Computed properties of CdZn2BiSb (P-3m1)

This crystal was built from CaZn2Bi2 (P-3m1) by replacing Ca by Cd, then making a 2 + 2 superlattice of Bi and Sb (0001) planes (on the ordered crystal's own axes).

How was it computed?
VASP relaxed the cell in r2SCAN, with PBE PAW potentials (Zn, Cd, Sb, Bi_d), a 450 eV cutoff, Gaussian smearing of 0.1 eV. That geometry also served for the hybrid HSE06 (VASP). A copy was also relaxed with PBEsol (VASP) and the machine-learned potential SevenNet-0.

Computing times, on virtual CPUs of a shared Intel Xeon server
Method | k-points | One run
r2SCAN (VASP) | 8×8×2 | not given
r2SCAN (GPAW) | 8×8×2 | 5.4 min on 4 CPUs
PBEsol (VASP) | 8×8×2 | not given
rSCAN (VASP) | 8×8×2 | not given
r2SCAN-L (VASP) | 8×8×2 | not given
HSE06 (VASP) | 8×8×2 | not given
SevenNet-0 | n/a | under 1 s on 1 CPU
One run is the wall time to compute the 10-atom cell from scratch, at fixed geometry with those k-points, plus any analysis of its bands, orbitals and charges, which differs between methods. HSE06 (VASP) takes its exact exchange from every second k-point along each axis.

HSE06 tends to make a metal's bands too wide and its moments too large, so a GGA is often nearer to measurement. The density of states is a broadened average over interpolated bands, and can be 20% or more from the value at the Fermi level itself.

Where are the atoms?
{"space_group": "P-3m1 (No. 164)", "abc_angstrom": [4.36, 4.36, 15.221], "angles": [90, 90, 120], "sites": [["Cd", "1a", 0, 0, 0], ["Cd", "1b", 0, 0, 0.5], ["Zn", "2d", 0.3333, 0.6667, 0.2054], ["Zn", "2d", 0.6667, 0.3333, 0.3094], ["Sb", "2d", 0.3333, 0.6667, 0.382], ["Bi", "2d", 0.6667, 0.3333, 0.1225]]}

What does the calculation predict?
Property | r2SCAN | HSE06 | PBEsol | SevenNet-0
Formation energy (eV/atom) | 0.035 | n/a | 0.086 | 0.034
Volume per atom (Å³) | 25.06 | n/a | 24.33 | 25.94
Density of states within 0.4 eV of E_F (states/eV per atom) | 0.29 | 0.24 | 0.33 | n/a

It has no band gap in r2SCAN. It has none in HSE06 either.

What is known of its stability?
At 0 K, SevenNet-0 finds almost no stiffness against one strain. In r2SCAN it is unstable against its elements.